Crystal record: Zr4RuPd (P4/mmm)

The starting structure is a calculated one, made by putting other elements into a structure from the Materials Project or the Crystallography Open Database and relaxing it with the learned potential PET-OMat.

How was it computed?
We optimised the atoms and lattice with plane-wave r2SCAN in our DFT code, keeping the symmetry. For comparison we relaxed it with PBEsol (our DFT code).

Computing times, on virtual CPUs of a shared AMD EPYC server
Method | k-points | One run
r2SCAN (our DFT code) | 11×11×4 | 47 s on 1 CPU
PBEsol (our DFT code) | 11×11×4 | 24 s on 1 CPU
revTPSS (VASP) | 11×11×4 | not given
HSE06 (our DFT code) | 9×9×3 | 37 s on 4 CPUs
HSE12s (our DFT code) | 9×9×3 | 35 s on 4 CPUs
One run is the wall time to compute the 6-atom cell from scratch, at fixed geometry with those k-points, plus any analysis of its bands, orbitals and charges, which differs between methods.

The plasma energy is the unscreened one, from the bands' slopes on the Fermi surface, which was sampled on a fine grid of its own, and not on the k-mesh. It is not the plasmon's energy, which is shifted by transitions between bands. Among metals that have been measured, Drude fits to optical data mostly come within 10% of such values for simple and noble metals. They are up to about 40% lower for transition metals and their compounds, and lower still for strongly correlated ones. The mean over directions is a root mean square. The resistivity is only the part that phonons cause in a perfect, ordered crystal, by the Boltzmann equation with harmonic phonons and no thermal expansion. In tests, half of 74 compounds measured 1.1 to 2 times r2SCAN's value, or 1.2 to 2.1 times PBEsol's, in part from their defects. A quarter measured more, carbides often several times as much, and a few about a third less than was computed. The mean over directions is the inverse of the mean conductivity, and is near a polycrystal's value.

What does the calculation predict?
Formation energy (eV/atom): r2SCAN gives −0.476, PBEsol gives −0.450
Volume per atom (Å³): r2SCAN gives 19.51, PBEsol gives 18.90
Resistivity from phonons at 300 K (mean over directions), in μΩ cm: r2SCAN gives 32.7, PBEsol gives 29.2
Drude plasma energy (mean over directions), in eV: r2SCAN gives 4.07, PBEsol gives 4.16

It has no band gap in r2SCAN. It has none in HSE06 or HSE12s either. MN12-L in the program VASP has no result, as it failed a test of convergence.

What is known of its stability?
At 0 K, r2SCAN finds no imaginary vibration in a supercell of 192 atoms.

Where are the atoms?
data_Zr4RuPd
_symmetry_space_group_name_H-M 'P4/mmm'
_symmetry_Int_Tables_number 123
_cell_length_a 3.295
_cell_length_b 3.295
_cell_length_c 10.783
_cell_angle_alpha 90
_cell_angle_beta 90
_cell_angle_gamma 90
loop_
_atom_site_label
_atom_site_fract_x
_atom_site_fract_y
_atom_site_fract_z
Zr1 0 0 0.3405
Zr2 0.5 0.5 0.1497
Ru1 0 0 0
Pd1 0.5 0.5 0.5